Relaxed structures: Zr3Au3Cu2

In Zr3Au3Cu2, every Au atom was replaced by Li, Ag or Cd. Each began in the structure of Zr3Au3Cu2, and the atoms and the lattice relaxed within its symmetry.

Zr3Au3Cu2 (P-62m), relaxed in PBEsol:
{"group": "P-62m", "cell": {"a": 6.858, "c": 3.447}, "sites": [["Au", "3g", 0, 0.7524, 0.5], ["Cu", "2d", "1/3", "2/3", 0.5], ["Zr", "3f", 0, 0.4008, 0]]}

Zr3Au3Cu2 (P-62m), relaxed in HSEsol:
{"group": "P-62m", "cell": {"a": 6.866, "c": 3.44}, "sites": [["Au", "3g", 0, 0.7512, 0.5], ["Cu", "2d", "1/3", "2/3", 0.5], ["Zr", "3f", 0, 0.4015, 0]]}

Zr3Li3Cu2 (P-62m), relaxed in r2SCAN:
{"group": "P-62m", "cell": {"a": 7.653, "c": 2.935}, "sites": [["Cu", "2d", "1/3", "2/3", 0.5], ["Li", "3g", 0, 0.7877, 0.5], ["Zr", "3f", 0, 0.4335, 0]]}

Zr3Li3Cu2 (P-62m), relaxed in HSEsol:
{"group": "P-62m", "cell": {"a": 7.632, "c": 2.884}, "sites": [["Cu", "2d", "1/3", "2/3", 0.5], ["Li", "3g", 0, 0.7871, 0.5], ["Zr", "3f", 0, 0.4333, 0]]}

Zr3Li3Cu2 (P-62m), relaxed in HSE06:
{"group": "P-62m", "cell": {"a": 7.688, "c": 2.92}, "sites": [["Cu", "2d", "1/3", "2/3", 0.5], ["Li", "3g", 0, 0.787, 0.5], ["Zr", "3f", 0, 0.4329, 0]]}

Zr3Ag3Cu2 (P-62m), relaxed in r2SCAN:
{"group": "P-62m", "cell": {"a": 7.065, "c": 3.369}, "sites": [["Ag", "3g", 0, 0.7619, 0.5], ["Cu", "2d", "1/3", "2/3", 0.5], ["Zr", "3f", 0, 0.4127, 0]]}

Zr3Ag3Cu2 (P-62m), relaxed in HSEsol:
{"group": "P-62m", "cell": {"a": 7.012, "c": 3.347}, "sites": [["Ag", "3g", 0, 0.7622, 0.5], ["Cu", "2d", "1/3", "2/3", 0.5], ["Zr", "3f", 0, 0.4142, 0]]}

Zr3Ag3Cu2 (P-62m), relaxed in HSE06:
{"group": "P-62m", "cell": {"a": 7.101, "c": 3.371}, "sites": [["Ag", "3g", 0, 0.7627, 0.5], ["Cu", "2d", "1/3", "2/3", 0.5], ["Zr", "3f", 0, 0.4159, 0]]}

Zr3Cd3Cu2 (P-62m), unstable to distortion according to a learned potential, relaxed in HSEsol:
{"group": "P-62m", "cell": {"a": 7.565, "c": 3.01}, "sites": [["Cd", "3g", 0, 0.7734, 0.5], ["Cu", "2d", "1/3", "2/3", 0.5], ["Zr", "3f", 0, 0.4205, 0]]}

Zr3Cd3Cu2 (P-62m), unstable to distortion according to a learned potential, relaxed in HSE06:
{"group": "P-62m", "cell": {"a": 7.627, "c": 3.067}, "sites": [["Cd", "3g", 0, 0.7725, 0.5], ["Cu", "2d", "1/3", "2/3", 0.5], ["Zr", "3f", 0, 0.4205, 0]]}

Zr3Cd3Cu2 (P-62m), held on the lattice of Zr3Au3Cu2, relaxed in PBEsol:
{"group": "P-62m", "cell": {"a": 6.858, "c": 3.447}, "sites": [["Cd", "3g", 0, 0.7633, 0.5], ["Cu", "2d", "1/3", "2/3", 0.5], ["Zr", "3f", 0, 0.4123, 0]]}

Zr3Cd3Cu2 (P-62m), held on the lattice of Zr3Au3Cu2, relaxed in r2SCAN:
{"group": "P-62m", "cell": {"a": 6.912, "c": 3.479}, "sites": [["Cd", "3g", 0, 0.7632, 0.5], ["Cu", "2d", "1/3", "2/3", 0.5], ["Zr", "3f", 0, 0.4122, 0]]}

Zr3Cd3Cu2 (P-62m), held on the lattice of Zr3Au3Cu2, relaxed in HSEsol:
{"group": "P-62m", "cell": {"a": 6.867, "c": 3.439}, "sites": [["Cd", "3g", 0, 0.7635, 0.5], ["Cu", "2d", "1/3", "2/3", 0.5], ["Zr", "3f", 0, 0.411, 0]]}

Zr3Cd3Cu2 (P-62m), held on the lattice of Zr3Au3Cu2, relaxed in HSE06:
{"group": "P-62m", "cell": {"a": 6.945, "c": 3.458}, "sites": [["Cd", "3g", 0, 0.7637, 0.5], ["Cu", "2d", "1/3", "2/3", 0.5], ["Zr", "3f", 0, 0.4114, 0]]}
